Relaxed structures: Pt2Se3Te

In Pt2Se3Te, every Pt atom was replaced by Zr, Sn or Hf. Each began in the structure of Pt2Se3Te, and the atoms and the lattice relaxed within its symmetry.

Pt2Se3Te (P-3m1), relaxed in LDA (SIESTA):
{"group": "P-3m1", "cell": {"a": 3.829, "c": 19.797}, "sites": [["Pt", "1a", 0, 0, 0], ["Pt", "1b", 0, 0, 0.5], ["Pt", "2c", 0, 0, 0.2413], ["Se", "2d", "1/3", "2/3", 0.0636], ["Se", "2d", "1/3", "2/3", 0.3046], ["Se", "2d", "1/3", "2/3", 0.8227], ["Te", "2d", "1/3", "2/3", 0.5747]]}

Zr2Se3Te (P-3m1), relaxed in r2SCAN+D3(BJ) (VASP):
{"group": "P-3m1", "cell": {"a": 3.819, "c": 25.354}, "sites": [["Se", "2d", "1/3", "2/3", 0.0612], ["Se", "2d", "1/3", "2/3", 0.3036], ["Se", "2d", "1/3", "2/3", 0.819], ["Te", "2d", "1/3", "2/3", 0.573], ["Zr", "1a", 0, 0, 0], ["Zr", "1b", 0, 0, 0.5], ["Zr", "2c", 0, 0, 0.2421]]}

Zr2Se3Te (P-3m1), relaxed in LDA (SIESTA):
{"group": "P-3m1", "cell": {"a": 3.75, "c": 24.617}, "sites": [["Se", "2d", "1/3", "2/3", 0.0639], ["Se", "2d", "1/3", "2/3", 0.307], ["Se", "2d", "1/3", "2/3", 0.8211], ["Te", "2d", "1/3", "2/3", 0.5757], ["Zr", "1a", 0, 0, 0], ["Zr", "1b", 0, 0, 0.5], ["Zr", "2c", 0, 0, 0.2426]]}

Sn2Se3Te (P-3m1), relaxed in PBE+D3(BJ) (VASP):
{"group": "P-3m1", "cell": {"a": 3.891, "c": 24.429}, "sites": [["Se", "2d", "1/3", "2/3", 0.0646], ["Se", "2d", "1/3", "2/3", 0.3074], ["Se", "2d", "1/3", "2/3", 0.8227], ["Sn", "1a", 0, 0, 0], ["Sn", "1b", 0, 0, 0.5], ["Sn", "2c", 0, 0, 0.2418], ["Te", "2d", "1/3", "2/3", 0.5772]]}

Sn2Se3Te (P-3m1), relaxed in LDA (SIESTA):
{"group": "P-3m1", "cell": {"a": 3.914, "c": 23.75}, "sites": [["Se", "2d", "1/3", "2/3", 0.0663], ["Se", "2d", "1/3", "2/3", 0.3073], ["Se", "2d", "1/3", "2/3", 0.8264], ["Sn", "1a", 0, 0, 0], ["Sn", "1b", 0, 0, 0.5], ["Sn", "2c", 0, 0, 0.2398], ["Te", "2d", "1/3", "2/3", 0.5791]]}

Hf2Se3Te (P-3m1), relaxed in r2SCAN+D3(BJ) (VASP):
{"group": "P-3m1", "cell": {"a": 3.784, "c": 25.466}, "sites": [["Hf", "1a", 0, 0, 0], ["Hf", "1b", 0, 0, 0.5], ["Hf", "2c", 0, 0, 0.2421], ["Se", "2d", "1/3", "2/3", 0.0604], ["Se", "2d", "1/3", "2/3", 0.3026], ["Se", "2d", "1/3", "2/3", 0.8182], ["Te", "2d", "1/3", "2/3", 0.5718]]}

Hf2Se3Te (P-3m1), relaxed in LDA (SIESTA):
{"group": "P-3m1", "cell": {"a": 3.721, "c": 24.632}, "sites": [["Hf", "1a", 0, 0, 0], ["Hf", "1b", 0, 0, 0.5], ["Hf", "2c", 0, 0, 0.2425], ["Se", "2d", "1/3", "2/3", 0.0631], ["Se", "2d", "1/3", "2/3", 0.306], ["Se", "2d", "1/3", "2/3", 0.8205], ["Te", "2d", "1/3", "2/3", 0.5745]]}

Sn2Se3Te (P-3m1), held on the lattice of Pt2Se3Te, relaxed in r2SCAN+D3(BJ) (VASP):
{"group": "P-3m1", "cell": {"a": 3.821, "c": 20.486}, "sites": [["Se", "2d", "1/3", "2/3", 0.0722], ["Se", "2d", "1/3", "2/3", 0.3129], ["Se", "2d", "1/3", "2/3", 0.8329], ["Sn", "1a", 0, 0, 0], ["Sn", "1b", 0, 0, 0.5], ["Sn", "2c", 0, 0, 0.2388], ["Te", "2d", "1/3", "2/3", 0.5854]]}

Sn2Se3Te (P-3m1), held on the lattice of Pt2Se3Te, relaxed in PBE+D3(BJ) (VASP):
{"group": "P-3m1", "cell": {"a": 3.848, "c": 19.421}, "sites": [["Se", "2d", "1/3", "2/3", 0.0752], ["Se", "2d", "1/3", "2/3", 0.3148], ["Se", "2d", "1/3", "2/3", 0.8376], ["Sn", "1a", 0, 0, 0], ["Sn", "1b", 0, 0, 0.5], ["Sn", "2c", 0, 0, 0.2371], ["Te", "2d", "1/3", "2/3", 0.589]]}

Sn2Se3Te (P-3m1), held on the lattice of Pt2Se3Te, relaxed in LDA (SIESTA):
{"group": "P-3m1", "cell": {"a": 3.829, "c": 19.795}, "sites": [["Se", "2d", "1/3", "2/3", 0.0745], ["Se", "2d", "1/3", "2/3", 0.3149], ["Se", "2d", "1/3", "2/3", 0.8362], ["Sn", "1a", 0, 0, 0], ["Sn", "1b", 0, 0, 0.5], ["Sn", "2c", 0, 0, 0.2379], ["Te", "2d", "1/3", "2/3", 0.5875]]}
